Relaxed structures: HfSnSi2O8

In HfSnSi2O8, every Sn atom was replaced by Ti or Pb. Each began in the structure of HfSnSi2O8, and the atoms and the lattice relaxed within its symmetry.

HfSnSi2O8 (I-4m2), relaxed in r2SCAN (our DFT code):
{"group": "I-4m2", "cell": {"a": 6.538, "c": 6.006}, "sites": [["Hf", "2a", 0, 0, 0], ["O", "8i", 0, 0.1847, 0.318], ["O", "8i", 0, 0.3146, 0.9298], ["Si", "2b", 0, 0, 0.5], ["Si", "2d", 0, 0.5, 0.75], ["Sn", "2c", 0, 0.5, 0.25]]}

HfSnSi2O8 (I-4m2), relaxed in LDA (VASP):
{"group": "I-4m2", "cell": {"a": 6.491, "c": 5.977}, "sites": [["Hf", "2a", 0, 0, 0], ["O", "8i", 0, 0.1841, 0.3146], ["O", "8i", 0, 0.3134, 0.9315], ["Si", "2b", 0, 0, 0.5], ["Si", "2d", 0, 0.5, 0.75], ["Sn", "2c", 0, 0.5, 0.25]]}

HfSnSi2O8 (I-4m2), relaxed in SG4 (VASP):
{"group": "I-4m2", "cell": {"a": 6.542, "c": 6.004}, "sites": [["Hf", "2a", 0, 0, 0], ["O", "8i", 0, 0.1837, 0.3152], ["O", "8i", 0, 0.3135, 0.9306], ["Si", "2b", 0, 0, 0.5], ["Si", "2d", 0, 0.5, 0.75], ["Sn", "2c", 0, 0.5, 0.25]]}

HfSnSi2O8 (I-4m2), relaxed in HSE06 (VASP):
{"group": "I-4m2", "cell": {"a": 6.523, "c": 5.991}, "sites": [["Hf", "2a", 0, 0, 0], ["O", "8i", 0, 0.1845, 0.317], ["O", "8i", 0, 0.3141, 0.9299], ["Si", "2b", 0, 0, 0.5], ["Si", "2d", 0, 0.5, 0.75], ["Sn", "2c", 0, 0.5, 0.25]]}

HfSnSi2O8 (I-4m2), relaxed in r2SCAN0+SOC (our DFT code):
{"group": "I-4m2", "cell": {"a": 6.494, "c": 5.97}, "sites": [["Hf", "2a", 0, 0, 0], ["O", "8i", 0, 0.1856, 0.3188], ["O", "8i", 0, 0.3149, 0.9299], ["Si", "2b", 0, 0, 0.5], ["Si", "2d", 0, 0.5, 0.75], ["Sn", "2c", 0, 0.5, 0.25]]}

HfTiSi2O8 (I-4m2), relaxed in r2SCAN (our DFT code):
{"group": "I-4m2", "cell": {"a": 6.449, "c": 5.921}, "sites": [["Hf", "2a", 0, 0, 0], ["O", "8i", 0, 0.1911, 0.3201], ["O", "8i", 0, 0.3166, 0.9351], ["Si", "2b", 0, 0, 0.5], ["Si", "2d", 0, 0.5, 0.75], ["Ti", "2c", 0, 0.5, 0.25]]}

HfTiSi2O8 (I-4m2), relaxed in LDA (VASP):
{"group": "I-4m2", "cell": {"a": 6.392, "c": 5.881}, "sites": [["Hf", "2a", 0, 0, 0], ["O", "8i", 0, 0.1916, 0.3172], ["O", "8i", 0, 0.316, 0.9379], ["Si", "2b", 0, 0, 0.5], ["Si", "2d", 0, 0.5, 0.75], ["Ti", "2c", 0, 0.5, 0.25]]}

HfTiSi2O8 (I-4m2), relaxed in SG4 (VASP):
{"group": "I-4m2", "cell": {"a": 6.441, "c": 5.909}, "sites": [["Hf", "2a", 0, 0, 0], ["O", "8i", 0, 0.1911, 0.3177], ["O", "8i", 0, 0.3161, 0.937], ["Si", "2b", 0, 0, 0.5], ["Si", "2d", 0, 0.5, 0.75], ["Ti", "2c", 0, 0.5, 0.25]]}

HfTiSi2O8 (I-4m2), relaxed in HSE06 (VASP):
{"group": "I-4m2", "cell": {"a": 6.431, "c": 5.898}, "sites": [["Hf", "2a", 0, 0, 0], ["O", "8i", 0, 0.1909, 0.319], ["O", "8i", 0, 0.3167, 0.9364], ["Si", "2b", 0, 0, 0.5], ["Si", "2d", 0, 0.5, 0.75], ["Ti", "2c", 0, 0.5, 0.25]]}

HfTiSi2O8 (I-4m2), relaxed in r2SCAN0+SOC (our DFT code):
{"group": "I-4m2", "cell": {"a": 6.409, "c": 5.882}, "sites": [["Hf", "2a", 0, 0, 0], ["O", "8i", 0, 0.1915, 0.3206], ["O", "8i", 0, 0.3173, 0.9359], ["Si", "2b", 0, 0, 0.5], ["Si", "2d", 0, 0.5, 0.75], ["Ti", "2c", 0, 0.5, 0.25]]}

HfPbSi2O8 (I-4m2), relaxed in r2SCAN (our DFT code):
{"group": "I-4m2", "cell": {"a": 6.655, "c": 6.06}, "sites": [["Hf", "2a", 0, 0, 0], ["O", "8i", 0, 0.178, 0.3158], ["O", "8i", 0, 0.3126, 0.924], ["Pb", "2c", 0, 0.5, 0.25], ["Si", "2b", 0, 0, 0.5], ["Si", "2d", 0, 0.5, 0.75]]}

HfPbSi2O8 (I-4m2), relaxed in LDA (VASP):
{"group": "I-4m2", "cell": {"a": 6.615, "c": 6.026}, "sites": [["Hf", "2a", 0, 0, 0], ["O", "8i", 0, 0.1768, 0.3121], ["O", "8i", 0, 0.3113, 0.9257], ["Pb", "2c", 0, 0.5, 0.25], ["Si", "2b", 0, 0, 0.5], ["Si", "2d", 0, 0.5, 0.75]]}

HfPbSi2O8 (I-4m2), relaxed in SG4 (VASP):
{"group": "I-4m2", "cell": {"a": 6.658, "c": 6.054}, "sites": [["Hf", "2a", 0, 0, 0], ["O", "8i", 0, 0.1771, 0.313], ["O", "8i", 0, 0.3114, 0.9248], ["Pb", "2c", 0, 0.5, 0.25], ["Si", "2b", 0, 0, 0.5], ["Si", "2d", 0, 0.5, 0.75]]}

HfPbSi2O8 (I-4m2), relaxed in HSE06 (VASP):
{"group": "I-4m2", "cell": {"a": 6.63, "c": 6.037}, "sites": [["Hf", "2a", 0, 0, 0], ["O", "8i", 0, 0.1784, 0.3151], ["O", "8i", 0, 0.3124, 0.9247], ["Pb", "2c", 0, 0.5, 0.25], ["Si", "2b", 0, 0, 0.5], ["Si", "2d", 0, 0.5, 0.75]]}

HfPbSi2O8 (I-4m2), relaxed in r2SCAN0+SOC (our DFT code):
{"group": "I-4m2", "cell": {"a": 6.594, "c": 6.02}, "sites": [["Hf", "2a", 0, 0, 0], ["O", "8i", 0, 0.1798, 0.317], ["O", "8i", 0, 0.3131, 0.9247], ["Pb", "2c", 0, 0.5, 0.25], ["Si", "2b", 0, 0, 0.5], ["Si", "2d", 0, 0.5, 0.75]]}

HfTiSi2O8 (I-4m2), held on the lattice of HfSnSi2O8, relaxed in r2SCAN (our DFT code):
{"group": "I-4m2", "cell": {"a": 6.538, "c": 6.006}, "sites": [["Hf", "2a", 0, 0, 0], ["O", "8i", 0, 0.1892, 0.3196], ["O", "8i", 0, 0.3176, 0.9347], ["Si", "2b", 0, 0, 0.5], ["Si", "2d", 0, 0.5, 0.75], ["Ti", "2c", 0, 0.5, 0.25]]}

HfTiSi2O8 (I-4m2), held on the lattice of HfSnSi2O8, relaxed in LDA (VASP):
{"group": "I-4m2", "cell": {"a": 6.492, "c": 5.977}, "sites": [["Hf", "2a", 0, 0, 0], ["O", "8i", 0, 0.1895, 0.3166], ["O", "8i", 0, 0.3169, 0.9374], ["Si", "2b", 0, 0, 0.5], ["Si", "2d", 0, 0.5, 0.75], ["Ti", "2c", 0, 0.5, 0.25]]}

HfTiSi2O8 (I-4m2), held on the lattice of HfSnSi2O8, relaxed in SG4 (VASP):
{"group": "I-4m2", "cell": {"a": 6.542, "c": 6.004}, "sites": [["Hf", "2a", 0, 0, 0], ["O", "8i", 0, 0.1889, 0.3171], ["O", "8i", 0, 0.3171, 0.9366], ["Si", "2b", 0, 0, 0.5], ["Si", "2d", 0, 0.5, 0.75], ["Ti", "2c", 0, 0.5, 0.25]]}

HfTiSi2O8 (I-4m2), held on the lattice of HfSnSi2O8, relaxed in HSE06 (VASP):
{"group": "I-4m2", "cell": {"a": 6.523, "c": 5.991}, "sites": [["Hf", "2a", 0, 0, 0], ["O", "8i", 0, 0.1889, 0.3185], ["O", "8i", 0, 0.3177, 0.936], ["Si", "2b", 0, 0, 0.5], ["Si", "2d", 0, 0.5, 0.75], ["Ti", "2c", 0, 0.5, 0.25]]}

HfTiSi2O8 (I-4m2), held on the lattice of HfSnSi2O8, relaxed in r2SCAN0+SOC (our DFT code):
{"group": "I-4m2", "cell": {"a": 6.494, "c": 5.97}, "sites": [["Hf", "2a", 0, 0, 0], ["O", "8i", 0, 0.1898, 0.3202], ["O", "8i", 0, 0.3182, 0.9355], ["Si", "2b", 0, 0, 0.5], ["Si", "2d", 0, 0.5, 0.75], ["Ti", "2c", 0, 0.5, 0.25]]}
